Relaxed structures: NiCu4Al2

A uniaxial stress strained NiCu4Al2 along [11-20]. Positive strain is tensile. Indices refer to the conventional cell of the ordered crystal (R-3m). The atoms and the rest of the lattice relaxed, so that the only stress is the imposed one.

NiCu4Al2 (R-3m), relaxed in r2SCAN:
{"group": "R-3m", "cell": {"a": 2.649, "c": 42.188}, "sites": [["Al", "6c", 0, 0, 0.2874], ["Cu", "6c", 0, 0, 0.143], ["Cu", "6c", 0, 0, 0.4285], ["Ni", "3a", 0, 0, 0]]}

NiCu4Al2 (R-3m), relaxed in r2SCAN+rVV10:
{"group": "R-3m", "cell": {"a": 2.639, "c": 42.07}, "sites": [["Al", "6c", 0, 0, 0.2873], ["Cu", "6c", 0, 0, 0.143], ["Cu", "6c", 0, 0, 0.4287], ["Ni", "3a", 0, 0, 0]]}

NiCu4Al2 (R-3m), +0.8% uniaxial strain along [11-20], relaxed in r2SCAN:
{"group": "C2/m", "cell": {"a": 4.565, "b": 2.67, "c": 14.142, "beta": 96.59}, "sites": [["Al", "4i", 0.2131, 0.5, 0.138], ["Cu", "4i", 0.0702, 0.5, 0.7143], ["Cu", "4i", 0.143, 0, 0.429], ["Ni", "2a", 0, 0, 0]]}

NiCu4Al2 (R-3m), +0.8% uniaxial strain along [11-20], relaxed in PBEsol:
{"group": "C2/m", "cell": {"a": 4.559, "b": 2.665, "c": 14.088, "beta": 96.57}, "sites": [["Al", "4i", 0.2132, 0.5, 0.1383], ["Cu", "4i", 0.07, 0.5, 0.7139], ["Cu", "4i", 0.1432, 0, 0.4292], ["Ni", "2a", 0, 0, 0]]}

NiCu4Al2 (R-3m), +1.6% uniaxial strain along [11-20], relaxed in r2SCAN:
{"group": "C2/m", "cell": {"a": 4.545, "b": 2.691, "c": 14.137, "beta": 96.98}, "sites": [["Al", "4i", 0.2134, 0.5, 0.1379], ["Cu", "4i", 0.0692, 0.5, 0.7143], ["Cu", "4i", 0.1431, 0, 0.4291], ["Ni", "2a", 0, 0, 0]]}

NiCu4Al2 (R-3m), +1.6% uniaxial strain along [11-20], relaxed in PBEsol:
{"group": "C2/m", "cell": {"a": 4.538, "b": 2.687, "c": 14.081, "beta": 96.92}, "sites": [["Al", "4i", 0.2134, 0.5, 0.1383], ["Cu", "4i", 0.0689, 0.5, 0.7138], ["Cu", "4i", 0.1433, 0, 0.4292], ["Ni", "2a", 0, 0, 0]]}

NiCu4Al2 (R-3m), +2.4% uniaxial strain along [11-20], relaxed in r2SCAN:
{"group": "C2/m", "cell": {"a": 4.524, "b": 2.712, "c": 14.133, "beta": 97.38}, "sites": [["Al", "4i", 0.2137, 0.5, 0.1379], ["Cu", "4i", 0.0684, 0.5, 0.7143], ["Cu", "4i", 0.1431, 0, 0.4291], ["Ni", "2a", 0, 0, 0]]}

NiCu4Al2 (R-3m), +2.4% uniaxial strain along [11-20], relaxed in PBEsol:
{"group": "C2/m", "cell": {"a": 4.518, "b": 2.708, "c": 14.075, "beta": 97.29}, "sites": [["Al", "4i", 0.2136, 0.5, 0.1383], ["Cu", "4i", 0.068, 0.5, 0.7138], ["Cu", "4i", 0.1434, 0, 0.4292], ["Ni", "2a", 0, 0, 0]]}

NiCu4Al2 (R-3m), +2.4% uniaxial strain along [11-20], relaxed in r2SCAN+rVV10:
{"group": "C2/m", "cell": {"a": 4.508, "b": 2.702, "c": 14.094, "beta": 97.39}, "sites": [["Al", "4i", 0.2138, 0.5, 0.1382], ["Cu", "4i", 0.0682, 0.5, 0.7139], ["Cu", "4i", 0.1432, 0, 0.4292], ["Ni", "2a", 0, 0, 0]]}

NiCu4Al2 (R-3m), +2.4% uniaxial strain along [11-20], other dimensions held, relaxed in r2SCAN:
{"group": "C2/m", "cell": {"a": 4.588, "b": 2.712, "c": 14.145, "beta": 96.21}, "sites": [["Al", "4i", 0.2117, 0.5, 0.1378], ["Cu", "4i", 0.0704, 0.5, 0.7142], ["Cu", "4i", 0.1429, 0, 0.4291], ["Ni", "2a", 0, 0, 0]]}

NiCu4Al2 (R-3m), +2.4% uniaxial strain along [11-20], other dimensions held, relaxed in PBEsol:
{"group": "C2/m", "cell": {"a": 4.58, "b": 2.708, "c": 14.094, "beta": 96.22}, "sites": [["Al", "4i", 0.212, 0.5, 0.1382], ["Cu", "4i", 0.0697, 0.5, 0.7137], ["Cu", "4i", 0.1432, 0, 0.4293], ["Ni", "2a", 0, 0, 0]]}
